Relaxed structures: W2Ir5Pt

In W2Ir5Pt, one Ir atom in 20 (site 2 of 3) was replaced by Rh or Ag. All runs used one cell of 32 atoms, in which the atoms and the lattice relaxed.

W2Ir5Pt (Amm2), relaxed in r2SCAN:
{"group": "Amm2", "cell": {"a": 4.415, "b": 5.536, "c": 9.54}, "sites": [["Ir", "2a", 0, 0, 0.5005], ["Ir", "4d", 0, 0.2472, 0.752], ["Ir", "4e", 0.5, 0.247, 0.4204], ["Pt", "2b", 0.5, 0, 0.1676], ["W", "2a", 0, 0, 0.9996], ["W", "2b", 0.5, 0, 0.6711]]}

W2Ir5Pt (Amm2), relaxed in PBEsol:
{"group": "Amm2", "cell": {"a": 4.399, "b": 5.515, "c": 9.508}, "sites": [["Ir", "2a", 0, 0, 0.5006], ["Ir", "4d", 0, 0.2477, 0.7521], ["Ir", "4e", 0.5, 0.2471, 0.4202], ["Pt", "2b", 0.5, 0, 0.1677], ["W", "2a", 0, 0, 0], ["W", "2b", 0.5, 0, 0.6707]]}

W2Ir5Pt (Amm2), relaxed in HSE06:
{"group": "Amm2", "cell": {"a": 4.393, "b": 5.513, "c": 9.503}, "sites": [["Ir", "2a", 0, 0, 0.5002], ["Ir", "4d", 0, 0.2466, 0.752], ["Ir", "4e", 0.5, 0.246, 0.4207], ["Pt", "2b", 0.5, 0, 0.1669], ["W", "2a", 0, 0, 0.9996], ["W", "2b", 0.5, 0, 0.6716]]}

Rh substituting for Ir (site 2 of 3) in W2Ir5Pt (Amm2), 1 in 20, relaxed in r2SCAN:
32
Lattice="-4.4133 5.5344 0.0004 4.4133 5.5344 0.0004 0 -0.0008 -9.5356" pbc="T T T"
Ir 0 2.756 -9.532
Ir 0 8.299 -9.531
W -2.207 2.767 -7.906
W 2.207 2.767 -7.906
Pt -2.207 5.533 -7.936
Pt 2.207 5.533 -7.936
Ir 0 1.397 -7.137
Ir 0 4.133 -7.132
Ir 0 6.934 -7.13
Ir 0 9.668 -7.132
Ir -2.209 4.166 -5.522
Ir 2.209 4.166 -5.522
Ir -2.208 6.903 -5.524
Ir 2.208 6.903 -5.524
Ir 0 0.002 -4.765
W 0 2.764 -4.767
Ir 0 5.534 -4.765
W 0 8.301 -4.768
Pt -2.208 2.772 -3.168
Pt 2.208 2.772 -3.168
W -2.207 5.534 -3.135
W 2.207 5.534 -3.135
Ir 0 1.364 -2.359
Ir 0 4.164 -2.366
Ir 0 6.901 -2.366
Rh 0 9.708 -2.368
Ir -2.204 4.138 -0.761
Ir 2.204 4.138 -0.761
Ir -2.2 6.937 -0.763
Ir 2.2 6.937 -0.763
W 0 5.53 -0.001
W 0 11.064 -0.006

Rh substituting for Ir (site 2 of 3) in W2Ir5Pt (Amm2), 1 in 20, relaxed in PBEsol:
32
Lattice="-4.3972 5.5125 0.0003 4.3972 5.5125 0.0003 0 -0.0006 -9.5052" pbc="T T T"
Ir 0 2.747 -9.498
Ir 0 8.267 -9.498
W -2.199 2.756 -7.882
W 2.199 2.756 -7.882
Pt -2.199 5.511 -7.912
Pt 2.199 5.511 -7.912
Ir 0 1.388 -7.112
Ir 0 4.12 -7.108
Ir 0 6.903 -7.106
Ir 0 9.633 -7.107
Ir -2.201 4.15 -5.507
Ir 2.201 4.15 -5.507
Ir -2.2 6.876 -5.51
Ir 2.2 6.876 -5.51
W 0 2.754 -4.75
W 0 8.269 -4.75
Ir 0 0.002 -4.746
Ir 0 5.512 -4.746
Pt -2.2 2.76 -3.159
Pt 2.2 2.76 -3.159
W -2.199 5.512 -3.127
W 2.199 5.512 -3.127
Ir 0 1.362 -2.351
Ir 0 4.145 -2.357
Ir 0 6.877 -2.357
Rh 0 9.665 -2.359
Ir -2.197 4.121 -0.762
Ir 2.197 4.121 -0.762
Ir -2.193 6.91 -0.763
Ir 2.193 6.91 -0.763
W 0 5.509 0
W 0 11.02 -0.004

Rh substituting for Ir (site 2 of 3) in W2Ir5Pt (Amm2), 1 in 20, relaxed in HSE06:
32
Lattice="-4.3927 5.5099 0.0001 4.3927 5.5099 0.0001 0 -0.0001 -9.4971" pbc="T T T"
Ir 0 2.739 -9.495
Ir 0 8.265 -9.494
W -2.197 2.755 -7.869
W 2.197 2.755 -7.869
Pt -2.197 5.509 -7.911
Pt 2.197 5.509 -7.911
Ir 0 1.395 -7.108
Ir 0 4.111 -7.105
Ir 0 6.908 -7.102
Ir 0 9.622 -7.104
Ir -2.2 4.154 -5.497
Ir 2.2 4.154 -5.497
Ir -2.197 6.868 -5.5
Ir 2.197 6.868 -5.5
Ir 0 0.004 -4.748
W 0 2.752 -4.75
Ir 0 5.51 -4.748
W 0 8.265 -4.748
Pt -2.195 2.759 -3.163
Pt 2.195 2.759 -3.163
W -2.198 5.509 -3.116
W 2.198 5.509 -3.116
Ir 0 4.148 -2.357
Ir 0 6.87 -2.358
Rh 0 9.674 -2.362
Ir 0 1.354 -2.345
Ir -2.191 4.115 -0.755
Ir 2.191 4.115 -0.755
Ir -2.186 6.913 -0.759
Ir 2.186 6.913 -0.759
W 0 5.504 -0.003
W 0 11.013 -0.01

Ag substituting for Ir (site 2 of 3) in W2Ir5Pt (Amm2), 1 in 20, relaxed in r2SCAN:
32
Lattice="-4.4282 5.5378 0.0033 4.4282 5.5378 0.0033 0 -0.0056 -9.5566" pbc="T T T"
W 0 0.017 -9.538
Ir 0 2.727 -9.548
W 0 5.529 -9.547
Ir 0 8.281 -9.511
W -2.213 2.766 -7.921
W 2.213 2.766 -7.921
Pt -2.209 5.53 -7.943
Pt 2.209 5.53 -7.943
Ir 0 1.39 -7.163
Ir 0 4.128 -7.141
Ir 0 6.938 -7.134
Ir 0 9.667 -7.141
Ir -2.221 4.162 -5.525
Ir 2.221 4.162 -5.525
Ir -2.221 6.899 -5.538
Ir 2.221 6.899 -5.538
Ir 0 0.002 -4.796
W 0 2.747 -4.778
Ir 0 5.529 -4.779
W 0 8.285 -4.815
Pt -2.196 2.775 -3.192
Pt 2.196 2.775 -3.192
W -2.173 5.558 -3.146
W 2.173 5.558 -3.146
Ir 0 4.159 -2.363
Ir 0 6.879 -2.378
Ag 0 9.687 -2.372
Ir 0 1.371 -2.337
Ir -2.197 6.954 -0.77
Ir 2.197 6.954 -0.77
Ir -2.185 4.168 -0.749
Ir 2.185 4.168 -0.749

Ag substituting for Ir (site 2 of 3) in W2Ir5Pt (Amm2), 1 in 20, relaxed in PBEsol:
32
Lattice="-4.4113 5.5159 0.0023 4.4113 5.5159 0.0023 0 -0.004 -9.5238" pbc="T T T"
W 0 0.015 -9.504
Ir 0 2.721 -9.513
W 0 5.508 -9.512
Ir 0 8.251 -9.48
W -2.204 2.756 -7.896
W 2.204 2.756 -7.896
Pt -2.201 5.51 -7.918
Pt 2.201 5.51 -7.918
Ir 0 1.383 -7.134
Ir 0 4.116 -7.116
Ir 0 6.908 -7.111
Ir 0 9.633 -7.116
Ir -2.211 4.146 -5.511
Ir 2.211 4.146 -5.511
Ir -2.211 6.872 -5.523
Ir 2.211 6.872 -5.523
Ir 0 0.004 -4.777
W 0 2.739 -4.76
Ir 0 5.509 -4.761
W 0 8.256 -4.792
Pt -2.188 2.764 -3.181
Pt 2.188 2.764 -3.181
W -2.168 5.534 -3.138
W 2.168 5.534 -3.138
Ir 0 4.143 -2.356
Ir 0 6.859 -2.367
Ag 0 9.654 -2.363
Ir 0 1.37 -2.332
Ir -2.191 6.924 -0.77
Ir 2.191 6.924 -0.77
Ir -2.177 4.148 -0.75
Ir 2.177 4.148 -0.75

Ag substituting for Ir (site 2 of 3) in W2Ir5Pt (Amm2), 1 in 20, relaxed in HSE06:
32
Lattice="-4.408 5.5148 0.0013 4.408 5.5148 0.0013 0 -0.0022 -9.5203" pbc="T T T"
W 0 0.022 -9.503
Ir 0 2.715 -9.514
W 0 5.511 -9.514
Ir 0 8.25 -9.474
W -2.204 2.757 -7.887
W 2.204 2.757 -7.887
Pt -2.197 5.508 -7.918
Pt 2.197 5.508 -7.918
Ir 0 1.397 -7.144
Ir 0 4.11 -7.115
Ir 0 6.919 -7.109
Ir 0 9.624 -7.116
Ir -2.21 4.151 -5.501
Ir 2.21 4.151 -5.501
Ir -2.212 6.866 -5.516
Ir 2.212 6.866 -5.516
Ir 0 0.001 -4.783
W 0 2.732 -4.764
Ir 0 5.506 -4.763
W 0 8.252 -4.805
Pt -2.184 2.763 -3.188
Pt 2.184 2.763 -3.188
W -2.163 5.536 -3.129
W 2.163 5.536 -3.129
Ir 0 4.146 -2.354
Ir 0 6.847 -2.375
Ag 0 9.645 -2.367
Ir 0 1.37 -2.322
Ir -2.187 6.933 -0.77
Ir 2.187 6.933 -0.77
Ir -2.173 4.15 -0.747
Ir 2.173 4.15 -0.747
